Y2Sc2AlN5 (I4/mmm)

The starting structure is that of ScN (Fm-3m), with 2/5 of the Sc replaced by Y and 1/5 of the Sc replaced by Al in one ordered arrangement.

How was it computed?
We optimised the atoms and lattice with plane-wave PBE in VASP, keeping the symmetry. For comparison we relaxed it with the machine-learned potential PET-OMAD-S.

Computing times, on virtual CPUs of a shared server
Method | k-points | One run
PBE (VASP) | 9×9×9 | 3.5 min on 2 CPUs
PET-OMAD-S | n/a | under 1 s on 1 CPU
One run is the wall time to compute the 10-atom cell from scratch, at fixed geometry with those k-points, plus any analysis of its bands, orbitals and charges, which differs between methods.

A machine-learned potential finds that this structure, once disturbed, distorts and gains at least 30 meV per atom.

Where are the atoms?
The crystal is tetragonal, I4/mmm (No. 139), with a = 3.322 Å, c = 22.640 Å. Its sites are N 4e (0, 0, 0.3060), 4e (0, 0, 0.0876), 2b (0, 0, 1/2); Al 2a (0, 0, 0); Sc 4e (0, 0, 0.4095); Y 4e (0, 0, 0.1940). Y has 6 N at 2.35 to 2.54 Å; Sc has 6 N at 2.05 to 2.35 Å; Al has 6 N at 1.98 to 2.35 Å.

What is known of its stability?
At 0 K, PET-OMAD-S finds it unstable, with imaginary vibration at the zone centre (down to 226i cm⁻¹).

What does the calculation predict?
Property | PBE | PET-OMAD-S
Band gap (eV) | 0.21 | n/a
Formation energy (eV/atom) | −1.563 | −1.727
Volume per atom (Å³) | 12.50 | 12.10
Bulk modulus (GPa) | n/a | 177

The PBE gap is so narrow that the bands may be crossed or inverted.